Relaxed structures: Zr4AlC2Sb

One point defect at a time was put into Zr4AlC2Sb: C vacancy; Zr vacancy (site 2 of 2); Sb vacancy. The perfect cell has 32 atoms. Its lattice was held, and the atoms relaxed.

A neutral C vacancy in Zr4AlC2Sb (P-6m2), 32-atom cell, relaxed in r2SCAN:
{"group": "P3m1", "cell": {"a": 6.752, "c": 14.333}, "sites": [["Al", "1c", "2/3", "1/3", 0.9991], ["Al", "3d", 0.1567, 0.3135, 0.0005], ["C", "1a", 0, 0, 0.7477], ["C", "3d", 0.0007, 0.5003, 0.7494], ["C", "3d", 0.0016, 0.5008, 0.2508], ["Sb", "1b", "1/3", "2/3", 0.4979], ["Sb", "3d", 0.3323, 0.1661, 0.5001], ["Zr", "1b", "1/3", "2/3", 0.1627], ["Zr", "1b", "1/3", "2/3", 0.8377], ["Zr", "1c", "2/3", "1/3", 0.3381], ["Zr", "1c", "2/3", "1/3", 0.6624], ["Zr", "3d", 0.1674, 0.3347, 0.6618], ["Zr", "3d", 0.1724, 0.3447, 0.3399], ["Zr", "3d", 0.3325, 0.1663, 0.8363], ["Zr", "3d", 0.3465, 0.1732, 0.1625]]}

A neutral C vacancy in Zr4AlC2Sb (P-6m2), 32-atom cell, relaxed in PBEsol:
{"group": "P3m1", "cell": {"a": 6.675, "c": 14.281}, "sites": [["Al", "1c", "2/3", "1/3", 0.9996], ["Al", "3d", 0.1617, 0.3235, 0.0005], ["C", "1a", 0, 0, 0.7487], ["C", "3d", 0.0003, 0.5002, 0.7498], ["C", "3d", 0.0013, 0.5007, 0.2504], ["Sb", "1b", "1/3", "2/3", 0.4981], ["Sb", "3d", 0.3322, 0.1661, 0.4999], ["Zr", "1b", "1/3", "2/3", 0.1631], ["Zr", "1b", "1/3", "2/3", 0.8369], ["Zr", "1c", "2/3", "1/3", 0.3379], ["Zr", "1c", "2/3", "1/3", 0.6625], ["Zr", "3d", 0.1672, 0.3343, 0.6619], ["Zr", "3d", 0.1721, 0.3441, 0.3395], ["Zr", "3d", 0.3327, 0.1663, 0.8363], ["Zr", "3d", 0.3454, 0.1727, 0.1625]]}

A neutral Zr vacancy (site 2 of 2) in Zr4AlC2Sb (P-6m2), 32-atom cell, relaxed in r2SCAN:
{"group": "P3m1", "cell": {"a": 6.752, "c": 14.333}, "sites": [["Al", "1b", "1/3", "2/3", 0.0005], ["Al", "3d", 0.2921, 0.146, 0.0027], ["C", "1c", "2/3", "1/3", 0.244], ["C", "1c", "2/3", "1/3", 0.7515], ["C", "3d", 0.1678, 0.3357, 0.749], ["C", "3d", 0.1759, 0.3518, 0.2554], ["Sb", "1a", 0, 0, 0.4991], ["Sb", "3d", 0.5025, 0.005, 0.4988], ["Zr", "1a", 0, 0, 0.8337], ["Zr", "1b", "1/3", "2/3", 0.3413], ["Zr", "1b", "1/3", "2/3", 0.6624], ["Zr", "3d", 0.0011, 0.5005, 0.8391], ["Zr", "3d", 0.0053, 0.5027, 0.1621], ["Zr", "3d", 0.3247, 0.1624, 0.3312], ["Zr", "3d", 0.3351, 0.1676, 0.6629]]}

A neutral Zr vacancy (site 2 of 2) in Zr4AlC2Sb (P-6m2), 32-atom cell, relaxed in PBEsol:
{"group": "P3m1", "cell": {"a": 6.675, "c": 14.281}, "sites": [["Al", "1b", "1/3", "2/3", 0.0007], ["Al", "3d", 0.3016, 0.1508, 0.0019], ["C", "1c", "2/3", "1/3", 0.2449], ["C", "1c", "2/3", "1/3", 0.7514], ["C", "3d", 0.1677, 0.3353, 0.7495], ["C", "3d", 0.1749, 0.3499, 0.2543], ["Sb", "1a", 0, 0, 0.4991], ["Sb", "3d", 0.5022, 0.0043, 0.4987], ["Zr", "1a", 0, 0, 0.8339], ["Zr", "1b", "1/3", "2/3", 0.3415], ["Zr", "1b", "1/3", "2/3", 0.6623], ["Zr", "3d", 0.0012, 0.5006, 0.8384], ["Zr", "3d", 0.0052, 0.5026, 0.1631], ["Zr", "3d", 0.3258, 0.1629, 0.3319], ["Zr", "3d", 0.3349, 0.1675, 0.6629]]}

A neutral Sb vacancy in Zr4AlC2Sb (P-6m2), 32-atom cell, relaxed in r2SCAN:
{"group": "P-6m2", "cell": {"a": 6.752, "c": 14.333}, "sites": [["Al", "1c", "1/3", "2/3", 0], ["Al", "3j", 0.3424, 0.1712, 0], ["C", "2i", "2/3", "1/3", 0.2558], ["C", "6n", 0.1671, 0.3342, 0.2522], ["Sb", "3k", 0.5009, 0.0018, 0.5], ["Zr", "2g", 0, 0, 0.1636], ["Zr", "2h", "1/3", "2/3", 0.3378], ["Zr", "6n", 0.3286, 0.1643, 0.3385], ["Zr", "6n", 0.5004, 0.0007, 0.165]]}

A neutral Sb vacancy in Zr4AlC2Sb (P-6m2), 32-atom cell, relaxed in PBEsol:
{"group": "P-6m2", "cell": {"a": 6.675, "c": 14.281}, "sites": [["Al", "1c", "1/3", "2/3", 0], ["Al", "3j", 0.3381, 0.169, 0], ["C", "2i", "2/3", "1/3", 0.255], ["C", "6n", 0.167, 0.3339, 0.2518], ["Sb", "3k", 0.501, 0.002, 0.5], ["Zr", "2g", 0, 0, 0.1643], ["Zr", "2h", "1/3", "2/3", 0.338], ["Zr", "6n", 0.3294, 0.1647, 0.3385], ["Zr", "6n", 0.5004, 0.0008, 0.1652]]}
